Computed properties of Pb3Ge2 (R-3m)

The starting structure is that of Pb (Fm-3m), with 2/5 of the Pb replaced by Ge in one ordered arrangement.

rVV10: plane-wave DFT (our DFT code), gave the structure

Computing times, on virtual CPUs of a shared Intel Xeon (Granite Rapids) server
Method | k-points | One run
rVV10 (our DFT code) | 13×13×13 | 4 min on 1 CPU
r2SCAN (our DFT code) | 13×13×13 | 3.1 min on 1 CPU
One run is the wall time to compute the 5-atom cell from scratch, at fixed geometry with those k-points, plus any analysis of its bands, orbitals and charges, which differs between methods.

A machine-learned potential finds that this structure, once disturbed, distorts and gains at least 51 meV per atom. The density of states is a broadened average over interpolated bands, and can be 20% or more from the value at the Fermi level itself. The geometry comes from the rVV10 functional, which tends to make lattice constants too large, by up to about 3%.

data_Pb3Ge2
_symmetry_space_group_name_H-M 'R-3m'
_symmetry_Int_Tables_number 166
_cell_length_a 3.486
_cell_length_b 3.486
_cell_length_c 40.412
_cell_angle_alpha 90
_cell_angle_beta 90
_cell_angle_gamma 120
loop_
_atom_site_label
_atom_site_fract_x
_atom_site_fract_y
_atom_site_fract_z
Ge1 0 0 0.1015
Pb1 0 0 0.2936
Pb2 0 0 0.5

Formation energy (eV/atom): rVV10 gives 0.198
Volume per atom (Å³): rVV10 gives 28.35
Density of states at E_F (states/eV per atom): rVV10 gives 0.53

It has no band gap in rVV10, and the states at the Fermi level are mainly Pb p and Ge p. Local-orbital LDA in the program CP2K disagrees on the volume per atom, giving 25.01 Å³.

At 0 K, local-orbital LDA in the program CP2K finds no imaginary vibration at the zone centre. In rVV10 it is unstable against its elements.